Crystal record: La4Pd3PtSi4 (C2)

La4Pd3PtSi4 was built from LaPdSi (I41md) by replacing 25% of the Pd by Pt in an ordered pattern.

r2SCAN: meta-GGA DFT (VASP), gave the structure
PBEsol: plane-wave DFT (VASP), relaxed for itself
MACE-MPA-0: machine-learned potential, relaxed for itself
BEEF-vdW: plane-wave DFT (VASP), at the r2SCAN geometry

Computing times, on virtual CPUs of a shared Intel Xeon server
Method | k-points | One run
r2SCAN (VASP) | 5×5×5 | 3.4 min on 16 CPUs
PBEsol (VASP) | 5×5×5 | 3.5 min on 4 CPUs
BEEF-vdW (VASP) | 5×5×5 | 11 min on 1 CPU
MACE-MPA-0 | n/a | under 1 s on 1 CPU
One run is the wall time to compute the 12-atom cell from scratch, at fixed geometry with those k-points, plus any analysis of its bands, orbitals and charges, which differs between methods.

BEEF-vdW is a GGA with nonlocal correlation for dispersion forces, fitted with surface chemistry in mind. The density of states is a broadened average over interpolated bands, and can be 20% or more from the value at the Fermi level itself. The k-mesh alone can make changes of about 3% in the density of states, so its trend here is hardly resolved.

Monoclinic, C2 (No. 5), with a = 6.046 Å, b = 14.683 Å, c = 6.044 Å, β = 90.5°
Si 2b (0, 0.0815, 1/2), 2a (0, 0.5794, 0), 4c (0.247, 0.3314, 0.247)
Pt 2a (0, 0.4136, 0)
Pd 2b (0, 0.9133, 1/2), 4c (0.250, 0.1632, 0.249)
La 2a (0, 0.0003, 0), 2b (0, 0.5000, 1/2), 4c (0.249, 0.7509, 0.251)

At 0 K, MACE-MPA-0 finds no imaginary vibration in a supercell of 48 atoms.

Method | Formation energy (eV/atom) | Volume per atom (Å³) | Bulk modulus (GPa) | Density of states within 0.4 eV of E_F (states/eV per atom)
r2SCAN | −1.071 | 22.35 | n/a | 0.60
PBEsol | −1.001 | 21.65 | n/a | 0.67
MACE-MPA-0 | −0.997 | 22.65 | 78 | n/a
BEEF-vdW | n/a | n/a | n/a | 0.66

It has no band gap in r2SCAN.